Relaxed structures: Cr2PtSe2Te4

In Cr2PtSe2Te4, every Cr atom was replaced by Ti, Mo or W. Each began in the structure of Cr2PtSe2Te4, and the atoms and the lattice relaxed within its symmetry.

W2PtSe2Te4 (P3m1), held on the lattice of Cr2PtSe2Te4, relaxed in rev-vdW-DF2 (VASP):
{"group": "P3m1", "cell": {"a": 3.847, "c": 16.686}, "sites": [["Pt", "1a", 0, 0, 0.1636], ["Se", "1c", "2/3", "1/3", 0.5874], ["Se", "1c", "2/3", "1/3", 0.9255], ["Te", "1b", "1/3", "2/3", 0.0755], ["Te", "1b", "1/3", "2/3", 0.4056], ["Te", "1b", "1/3", "2/3", 0.7428], ["Te", "1c", "2/3", "1/3", 0.2504], ["W", "1a", 0, 0, 0.506], ["W", "1a", 0, 0, 0.8433]]}
